Relaxed structures: WMoRu4Ir2

One point defect at a time was put into WMoRu4Ir2: Mo vacancy; Ru vacancy (site 2 of 3); Ir vacancy. The perfect cell has 32 atoms. Its lattice was held, and the atoms relaxed.

WMoRu4Ir2 (Amm2), relaxed in r2SCAN:
{"group": "Amm2", "cell": {"a": 4.354, "b": 5.465, "c": 9.493}, "sites": [["Ir", "4e", 0.5, 0.2492, 0.9164], ["Mo", "2a", 0, 0, 0.331], ["Ru", "2a", 0, 0, 0.8343], ["Ru", "2b", 0.5, 0, 0.1669], ["Ru", "4d", 0, 0.2482, 0.0839], ["W", "2b", 0.5, 0, 0.6672]]}

A neutral Mo vacancy in WMoRu4Ir2 (Amm2), 32-atom cell, relaxed in r2SCAN:
{"group": "Cmm2", "cell": {"a": 8.709, "b": 10.93, "c": 9.493}, "sites": [["Ir", "8f", 0.2489, 0.1216, 0.4146], ["Ir", "8f", 0.2495, 0.3751, 0.9157], ["Mo", "2b", 0, 0.5, 0.3268], ["Mo", "4e", 0, 0.2472, 0.8303], ["Ru", "2a", 0, 0, 0.8348], ["Ru", "2b", 0, 0.5, 0.8337], ["Ru", "4c", 0.25, 0.25, 0.6682], ["Ru", "4d", 0.2442, 0, 0.1732], ["Ru", "4e", 0, 0.1247, 0.0815], ["Ru", "4e", 0, 0.1258, 0.5831], ["Ru", "4e", 0, 0.2502, 0.3374], ["Ru", "4e", 0, 0.3738, 0.582], ["Ru", "4e", 0, 0.3794, 0.0858], ["W", "4c", 0.25, 0.25, 0.1677], ["W", "4d", 0.2481, 0.5, 0.667]]}

A neutral Mo vacancy in WMoRu4Ir2 (Amm2), 32-atom cell, relaxed in PBEsol:
{"group": "Cmm2", "cell": {"a": 8.676, "b": 10.882, "c": 9.451}, "sites": [["Ir", "8f", 0.2492, 0.122, 0.4148], ["Ir", "8f", 0.2497, 0.3752, 0.9159], ["Mo", "2b", 0, 0.5, 0.3281], ["Mo", "4e", 0, 0.2477, 0.8311], ["Ru", "2a", 0, 0, 0.8347], ["Ru", "2b", 0, 0.5, 0.8338], ["Ru", "4c", 0.25, 0.25, 0.6679], ["Ru", "4d", 0.2449, 0, 0.1727], ["Ru", "4e", 0, 0.1244, 0.082], ["Ru", "4e", 0, 0.1259, 0.5827], ["Ru", "4e", 0, 0.2499, 0.337], ["Ru", "4e", 0, 0.3736, 0.5819], ["Ru", "4e", 0, 0.3792, 0.0854], ["W", "4c", 0.25, 0.25, 0.1675], ["W", "4d", 0.2485, 0.5, 0.6667]]}

A neutral Ru vacancy (site 2 of 3) in WMoRu4Ir2 (Amm2), 32-atom cell, relaxed in r2SCAN:
31
Lattice="-4.3544 5.465 0 4.3544 5.465 0 0 0 -9.4931" pbc="T T T"
Ir -2.178 4.101 -8.69
Ir 2.178 4.101 -8.69
Ir -2.176 6.824 -8.704
Ir 2.176 6.824 -8.704
Mo 0 2.729 -7.87
Ru 0 5.462 -7.915
Mo 0 8.188 -7.891
Ru 0 10.918 -7.914
W -2.166 5.452 -6.321
W 2.166 5.452 -6.321
Ru -2.147 8.227 -6.306
Ru 2.147 8.227 -6.306
Ru 0 1.41 -5.563
Ru 0 4.099 -5.543
Ru 0 6.843 -5.549
Ir -2.197 4.087 -3.989
Ir 2.197 4.087 -3.989
Ir -2.188 6.831 -3.959
Ir 2.188 6.831 -3.959
Ru 0 2.757 -3.178
Mo 0 5.443 -3.153
Ru 0 8.199 -3.182
Mo 0 10.9 -3.139
W -2.177 2.735 -1.582
W 2.177 2.735 -1.582
Ru -2.172 5.465 -1.582
Ru 2.172 5.465 -1.582
Ru 0 1.346 -0.797
Ru 0 4.108 -0.79
Ru 0 6.841 -0.798
Ru 0 9.575 -0.8

A neutral Ru vacancy (site 2 of 3) in WMoRu4Ir2 (Amm2), 32-atom cell, relaxed in PBEsol:
31
Lattice="-4.338 5.441 0 4.338 5.441 0 0 0 -9.4507" pbc="T T T"
Ir -2.169 4.085 -8.653
Ir 2.169 4.085 -8.653
Ir -2.167 6.794 -8.665
Ir 2.167 6.794 -8.665
Ru 0 5.441 -7.877
Mo 0 8.158 -7.855
Ru 0 10.875 -7.878
Mo 0 2.718 -7.841
W -2.162 5.425 -6.29
W 2.162 5.425 -6.29
Ru -2.145 8.186 -6.278
Ru 2.145 8.186 -6.278
Ru 0 1.398 -5.535
Ru 0 4.078 -5.517
Ru 0 6.815 -5.524
Ir -2.187 4.068 -3.969
Ir 2.187 4.068 -3.969
Ir -2.177 6.803 -3.943
Ir 2.177 6.803 -3.943
Ru 0 2.74 -3.162
Ru 0 8.163 -3.168
Mo 0 5.421 -3.143
Mo 0 10.855 -3.135
W -2.169 2.722 -1.575
W 2.169 2.722 -1.575
Ru -2.164 5.441 -1.573
Ru 2.164 5.441 -1.573
Ru 0 1.339 -0.794
Ru 0 4.091 -0.787
Ru 0 6.808 -0.792
Ru 0 9.534 -0.795

A neutral Ir vacancy in WMoRu4Ir2 (Amm2), 32-atom cell, relaxed in r2SCAN:
31
Lattice="-4.3544 5.465 0 4.3544 5.465 0 0 0 -9.4931" pbc="T T T"
Ir -2.177 4.108 -8.695
Ir 2.177 4.088 -8.699
Ir -2.177 6.827 -8.698
Ir 2.177 6.828 -8.703
Mo 0.001 2.735 -7.895
Ru 0.005 5.462 -7.923
Ru 4.349 5.462 -7.923
Mo -0.001 8.2 -7.895
W -2.177 5.485 -6.32
W 2.177 5.476 -6.327
Ru -2.177 8.191 -6.319
Ru 2.177 8.178 -6.33
Ru 0.027 1.386 -5.509
Ru -0.006 4.1 -5.525
Ru -0.027 6.851 -5.509
Ru 0.006 9.565 -5.525
Ir 2.177 6.825 -3.952
Ir -2.177 4.06 -3.942
Ir 2.177 4.118 -3.943
Ru 0.033 2.7 -3.202
Mo -4.323 5.502 -3.159
Mo -0.031 5.502 -3.159
Ru -0.033 8.165 -3.202
W -2.177 2.732 -1.6
Ru -2.177 5.466 -1.586
Ru 2.177 5.46 -1.594
W -2.177 8.192 -1.609
Ru -0.002 1.353 -0.802
Ru 0.003 4.105 -0.793
Ru 0.002 6.818 -0.802
Ru -0.003 9.57 -0.793

A neutral Ir vacancy in WMoRu4Ir2 (Amm2), 32-atom cell, relaxed in PBEsol:
31
Lattice="-4.338 5.441 0 4.338 5.441 0 0 0 -9.4507" pbc="T T T"
Ir -2.169 4.091 -8.656
Ir 2.169 4.071 -8.662
Ir -2.169 6.795 -8.661
Ir 2.169 6.796 -8.665
Mo 0.001 2.722 -7.862
Ru 0.005 5.438 -7.887
Ru 4.333 5.438 -7.887
Mo -0.001 8.163 -7.862
W -2.169 5.465 -6.286
W 2.169 5.452 -6.299
Ru 2.169 8.147 -6.301
Ru -2.169 8.155 -6.286
Ru 0.022 1.383 -5.486
Ru -0.006 4.08 -5.5
Ru -0.022 6.824 -5.486
Ru 0.006 9.521 -5.5
Ir -2.169 4.046 -3.928
Ir 2.169 4.096 -3.928
Ir 2.169 6.796 -3.934
Ru 0.027 2.693 -3.186
Ru -0.027 8.134 -3.186
Mo -4.307 5.476 -3.149
Mo -0.031 5.476 -3.149
W -2.169 2.72 -1.59
Ru -2.169 5.436 -1.575
Ru 2.169 5.434 -1.585
W -2.169 8.151 -1.606
Ru -0.002 1.345 -0.798
Ru 0.004 4.087 -0.79
Ru 0.002 6.786 -0.798
Ru -0.004 9.528 -0.79
